Tetragonal La4Ag3Cu from first principles

The starting structure is a calculated one from the Alexandria database (agm005937949).

r2SCAN: meta-GGA DFT (our DFT code), gave the structure
HSE06: hybrid DFT (our DFT code), at the r2SCAN geometry
PBEsol: plane-wave DFT (our DFT code), relaxed for itself
PET-OMAD-S: machine-learned potential, relaxed for itself

Computing times, on virtual CPUs of a shared AMD EPYC server
Method | k-points | One run
r2SCAN (our DFT code) | 11×11×3 | 52 s on 1 CPU
r2SCAN (VASP) | 11×11×3 | not given
PBEsol (our DFT code) | 11×11×3 | 52 s on 1 CPU
HSE06 (our DFT code) | 10×10×3 | 74 s on 12 CPUs
HSE03 (our DFT code) | 10×10×3 | 49 s on 12 CPUs
PET-OMAD-S | n/a | under 1 s on 1 CPU
One run is the wall time to compute the 8-atom cell from scratch, at fixed geometry with those k-points, plus any analysis of its bands, orbitals and charges, which differs between methods.

HSE06 tends to make a metal's bands too wide and its moments too large, so a GGA is often nearer to measurement. The density of states is a broadened average over interpolated bands, and can be 20% or more from the value at the Fermi level itself.

The crystal is tetragonal (P4/mmm). Its primitive cell in extended XYZ format, in Å:
8
Lattice="3.7609 0 0 0 3.7609 0 0 0 15.1834" pbc="T T T"
Cu 1.88 1.88 0
Ag 1.88 1.88 7.592
Ag 1.88 1.88 3.713
Ag 1.88 1.88 11.47
La 0 0 1.729
La 0 0 13.454
La 0 0 5.647
La 0 0 9.536

Property | Method and value
Formation energy (eV/atom) | r2SCAN gives −0.224, PBEsol gives −0.185, PET-OMAD-S gives −0.309
Volume per atom (Å³) | r2SCAN gives 26.85, PBEsol gives 25.51, PET-OMAD-S gives 25.64
Bulk modulus (GPa) | PBEsol gives 58, PET-OMAD-S gives 57
Density of states at E_F (states/eV per atom) | r2SCAN gives 0.92, HSE06 gives 0.74, PBEsol gives 1.10
Shear modulus (GPa) | PBEsol gives 17, PET-OMAD-S gives 11
Debye temperature from elasticity (K) | PBEsol gives 169, PET-OMAD-S gives 136
Highest phonon at Γ (cm⁻¹) | PBEsol gives 112, PET-OMAD-S gives 111

It has no band gap in r2SCAN. It has none in HSE06 or HSE03 either.

At 0 K, PBEsol finds no imaginary vibration at the zone centre, though PET-OMAD-S finds a vibration that is very soft or unstable.